Magnetic moments of GdCr10Ga3C (Fmm2)

The starting structure is that of LaFe10Ga3C (Fmm2), with La replaced by Gd, and Fe replaced by Cr.

VASP relaxed the atoms and the lattice in PBE+U, with PBE PAW potentials (C, Cr_pv, Ga_d, Gd), a 520 eV cutoff, Gaussian smearing of 0.1 eV, U = 6 eV on Gd f and 4×4×4 k-points along the computed cell's own vectors. The spins are collinear and spin–orbit coupling is left out, so no moment has an orbital part. An atom's moment is the part within a sphere round it, so the atoms' moments needn't add up to the cell's. In a test, a search of spin orders like the one below ended with antiparallel spins for three in four known antiferromagnets, and with parallel ones for seven in eight ferromagnets.

Computing times, on virtual CPUs of a shared server
Method | k-points | Work | Runs | Total CPU time
PBE+U (VASP) | 4×4×4 | 1 cell of 30 atoms, relaxed | 5 | 41 h
A total includes any relaxation, mostly from another method's geometry, and further runs for band edges, spin states, other properties or references, whose cells and meshes can differ.

The PBE+U formation energy is against the pure elements, each relaxed by the same method, and has no fitted corrections. In a test on known compounds, such values lay typically 0.05 eV per atom from measured enthalpies, and over 0.18 in one case of ten.

The crystal is orthorhombic (Fmm2). Its 30-atom cell in JSON:
{"lattice_angstrom": [[0.0, 6.0704, 5.6622], [5.9889, 0.0, 5.6622], [5.9889, 6.0704, 0.0]], "species": ["C", "C", "Cr", "Cr", "Cr", "Cr", "Cr", "Cr", "Cr", "Cr", "Cr", "Cr", "Cr", "Cr", "Cr", "Cr", "Cr", "Cr", "Cr", "Cr", "Cr", "Cr", "Ga", "Ga", "Ga", "Ga", "Ga", "Ga", "Gd", "Gd"], "fractional": [[0.0056, 0.0056, 0.4944], [0.5056, 0.5056, 0.9944], [0.7099, 0.2821, 0.9467], [0.2821, 0.7099, 0.0613], [0.2078, 0.7817, 0.5689], [0.7817, 0.2078, 0.4417], [0.4311, 0.5583, 0.7922], [0.5583, 0.4311, 0.2183], [0.0533, 0.9387, 0.2901], [0.9387, 0.0533, 0.7179], [0.9978, 0.9978, 0.0022], [0.5036, 0.5036, 0.4964], [0.7857, 0.577, 0.2143], [0.577, 0.7857, 0.423], [0.2692, 0.0574, 0.9426], [0.0574, 0.2692, 0.7308], [0.2223, 0.4437, 0.7777], [0.4437, 0.2223, 0.5563], [0.7211, 0.9394, 0.0606], [0.9394, 0.7211, 0.2789], [0.0671, 0.6998, 0.9329], [0.6998, 0.0671, 0.3002], [0.5564, 0.1886, 0.8114], [0.1886, 0.5564, 0.4436], [0.937, 0.3144, 0.063], [0.3144, 0.937, 0.6856], [0.4376, 0.8102, 0.1898], [0.8102, 0.4376, 0.5624], [0.249, 0.249, 0.251], [0.749, 0.749, 0.751]]}

Spin moments in μB, in the same order of atoms:
PBE+U: 0.00 0.00 −0.05 −0.05 0.00 0.00 0.00 0.00 −0.05 −0.05 −0.01 0.00 −0.03 −0.03 0.05 0.05 −0.02 −0.02 0.04 0.04 −0.02 −0.02 0.00 0.00 0.00 0.00 0.00 0.00 6.90 6.90

Net spin moment of the 30-atom cell: PBE+U gives 14.18 μB
Formation energy: PBE+U gives 0.031 eV/atom
Volume: PBE+U gives 13.72 Å³ per atom

In PBE+U the state given has parallel spins, and no gap or one of under 0.1 eV. Its spins started with sizes of 3 μB on Cr and 7 μB on Gd. The crystal was first relaxed from a start with the spin of Gd opposed to those of the 3d metals, and two other patterns of signs were then tried at that geometry. The first state is the one given. The nearest other had antiparallel spins that cancel, and lay within 1 meV per atom of Gd of it, above or below. So small a difference leaves the true order open. The relaxation kept the symmetry of the atoms and their starting spins. Any distortions of under 0.02 Å were then averaged out.

As the formation energy is positive, the crystal is unstable against its elements in this method.